Relaxed structures: RbFePBr

In RbFePBr, every Fe atom was replaced by Al, Mn or Co. Each began in the structure of RbFePBr, and the atoms and the lattice relaxed within its symmetry.

RbFePBr (Cc), relaxed in revPBE (SIESTA) (doubtful):
{"group": "Cc", "cell": {"a": 7.709, "b": 12.689, "c": 5.363, "beta": 110.22}, "sites": [["Br", "4a", 0.1928, 0.1049, 0.0961], ["Fe", "4a", 0.4753, 0.4998, 0.7364], ["P", "4a", 0.3128, 0.4101, 0.9058], ["Rb", "4a", 0.0191, 0.349, 0.2618]]}

RbAlPBr (Cc), relaxed in revPBE (SIESTA):
{"group": "Cc", "cell": {"a": 8.091, "b": 12.58, "c": 6.106, "beta": 112.91}, "sites": [["Al", "4a", 0.0459, 0.0019, 0.2857], ["Br", "4a", 0.2972, 0.4011, 0.3892], ["P", "4a", 0.1767, 0.1105, 0.6058], ["Rb", "4a", 0.4802, 0.1449, 0.2194]]}

RbCoPBr (Cc), spin-polarized, relaxed in revPBE (SIESTA):
{"group": "Cc", "cell": {"a": 8.412, "b": 12.382, "c": 5.147, "beta": 107.96}, "sites": [["Br", "4a", 0.2958, 0.3892, 0.3975], ["Co", "4a", 0.0156, 0.0005, 0.2609], ["P", "4a", 0.199, 0.075, 0.6043], ["Rb", "4a", 0.4896, 0.1583, 0.2373]]}

RbAlPBr (Cc), held on the lattice of RbFePBr, relaxed in PBEsol (VASP):
{"group": "Cc", "cell": {"a": 7.33, "b": 11.819, "c": 5.239, "beta": 110.92}, "sites": [["Al", "4a", 0.4536, 0.4959, 0.229], ["Br", "4a", 0.2206, 0.1037, 0.116], ["P", "4a", 0.3101, 0.372, 0.8993], ["Rb", "4a", 0.0157, 0.3561, 0.2556]]}

RbAlPBr (Cc), held on the lattice of RbFePBr, relaxed in revPBE (SIESTA):
{"group": "Cc", "cell": {"a": 7.712, "b": 12.685, "c": 5.362, "beta": 110.2}, "sites": [["Al", "4a", 0.4499, 0.4966, 0.2262], ["Br", "4a", 0.2125, 0.0996, 0.1101], ["P", "4a", 0.3186, 0.3777, 0.9038], ["Rb", "4a", 0.019, 0.3523, 0.2599]]}
